Relaxed structures: Nb2CrMn

In Nb2CrMn, every Cr atom was replaced by V or Fe. Each began in the structure of Nb2CrMn, and the atoms and the lattice relaxed within its symmetry.

Nb2CrMn (Fm-3m), relaxed in SCAN (VASP):
{"group": "Fm-3m", "cell": {"a": 6.144}, "sites": [["Cr", "4a", 0, 0, 0], ["Mn", "4b", 0, 0, 0.5], ["Nb", "8c", 0.25, 0.25, 0.25]]}

Nb2CrMn (Fm-3m), relaxed in HSEsol (our DFT code):
{"group": "Fm-3m", "cell": {"a": 6.064}, "sites": [["Cr", "4a", 0, 0, 0], ["Mn", "4b", 0, 0, 0.5], ["Nb", "8c", 0.25, 0.25, 0.25]]}

Nb2VMn (Fm-3m), relaxed in PBEsol (our DFT code):
{"group": "Fm-3m", "cell": {"a": 6.143}, "sites": [["Mn", "4b", 0, 0, 0.5], ["Nb", "8c", 0.25, 0.25, 0.25], ["V", "4a", 0, 0, 0]]}

Nb2VMn (Fm-3m), relaxed in LDA (VASP):
{"group": "Fm-3m", "cell": {"a": 6.093}, "sites": [["Mn", "4b", 0, 0, 0.5], ["Nb", "8c", 0.25, 0.25, 0.25], ["V", "4a", 0, 0, 0]]}

Nb2VMn (Fm-3m), relaxed in SCAN (VASP):
{"group": "Fm-3m", "cell": {"a": 6.198}, "sites": [["Mn", "4b", 0, 0, 0.5], ["Nb", "8c", 0.25, 0.25, 0.25], ["V", "4a", 0, 0, 0]]}

Nb2VMn (Fm-3m), relaxed in HSE06 (our DFT code):
{"group": "Fm-3m", "cell": {"a": 6.167}, "sites": [["Mn", "4b", 0, 0, 0.5], ["Nb", "8c", 0.25, 0.25, 0.25], ["V", "4a", 0, 0, 0]]}

Nb2VMn (Fm-3m), relaxed in HSEsol (our DFT code):
{"group": "Fm-3m", "cell": {"a": 6.118}, "sites": [["Mn", "4b", 0, 0, 0.5], ["Nb", "8c", 0.25, 0.25, 0.25], ["V", "4a", 0, 0, 0]]}

Nb2FeMn (Fm-3m), spin-polarized, relaxed in PBEsol (our DFT code):
{"group": "Fm-3m", "cell": {"a": 6.056}, "sites": [["Fe", "4a", 0, 0, 0], ["Mn", "4b", 0, 0, 0.5], ["Nb", "8c", 0.25, 0.25, 0.25]]}

Nb2FeMn (Fm-3m), spin-polarized, relaxed in LDA (VASP):
{"group": "Fm-3m", "cell": {"a": 6.004}, "sites": [["Fe", "4a", 0, 0, 0], ["Mn", "4b", 0, 0, 0.5], ["Nb", "8c", 0.25, 0.25, 0.25]]}

Nb2FeMn (Fm-3m), spin-polarized, relaxed in SCAN (VASP):
{"group": "Fm-3m", "cell": {"a": 6.142}, "sites": [["Fe", "4a", 0, 0, 0], ["Mn", "4b", 0, 0, 0.5], ["Nb", "8c", 0.25, 0.25, 0.25]]}

Nb2FeMn (Fm-3m), spin-polarized, relaxed in HSE06 (our DFT code) (doubtful):
{"group": "Fm-3m", "cell": {"a": 6.397}, "sites": [["Fe", "4a", 0, 0, 0], ["Mn", "4b", 0, 0, 0.5], ["Nb", "8c", 0.25, 0.25, 0.25]]}

Nb2FeMn (Fm-3m), spin-polarized, relaxed in HSEsol (our DFT code) (doubtful):
{"group": "Fm-3m", "cell": {"a": 6.31}, "sites": [["Fe", "4a", 0, 0, 0], ["Mn", "4b", 0, 0, 0.5], ["Nb", "8c", 0.25, 0.25, 0.25]]}
